Relaxed structures: Ni2AuIn3

A uniaxial stress strained Ni2AuIn3 along [010]. Positive strain is tensile. Indices refer to the conventional cell of the ordered crystal (Cmmm). The atoms and the rest of the lattice relaxed, so that the only stress is the imposed one.

Ni2AuIn3 (Cmmm), -1% uniaxial strain along [010], relaxed in PBE (VASP):
{"group": "Cmmm", "cell": {"a": 5.692, "b": 9.082, "c": 4.484}, "sites": [["Au", "2b", 0, 0.5, 0], ["In", "2a", 0, 0, 0], ["In", "4j", 0, 0.302, 0.5], ["Ni", "4e", 0.25, 0.25, 0]]}

Ni2AuIn3 (Cmmm), +1% uniaxial strain along [010], relaxed in PBE (VASP):
{"group": "Cmmm", "cell": {"a": 5.62, "b": 9.265, "c": 4.486}, "sites": [["Au", "2b", 0, 0.5, 0], ["In", "2a", 0, 0, 0], ["In", "4j", 0, 0.3055, 0.5], ["Ni", "4e", 0.25, 0.25, 0]]}

Ni2AuIn3 (Cmmm), +2% uniaxial strain along [010], relaxed in PBE (VASP):
{"group": "Cmmm", "cell": {"a": 5.59, "b": 9.357, "c": 4.484}, "sites": [["Au", "2b", 0, 0.5, 0], ["In", "2a", 0, 0, 0], ["In", "4j", 0, 0.307, 0.5], ["Ni", "4e", 0.25, 0.25, 0]]}

Ni2AuIn3 (Cmmm), +2% uniaxial strain along [010], other dimensions held, relaxed in PBE (VASP):
{"group": "Cmmm", "cell": {"a": 5.655, "b": 9.357, "c": 4.486}, "sites": [["Au", "2b", 0, 0.5, 0], ["In", "2a", 0, 0, 0], ["In", "4j", 0, 0.3052, 0.5], ["Ni", "4e", 0.25, 0.25, 0]]}
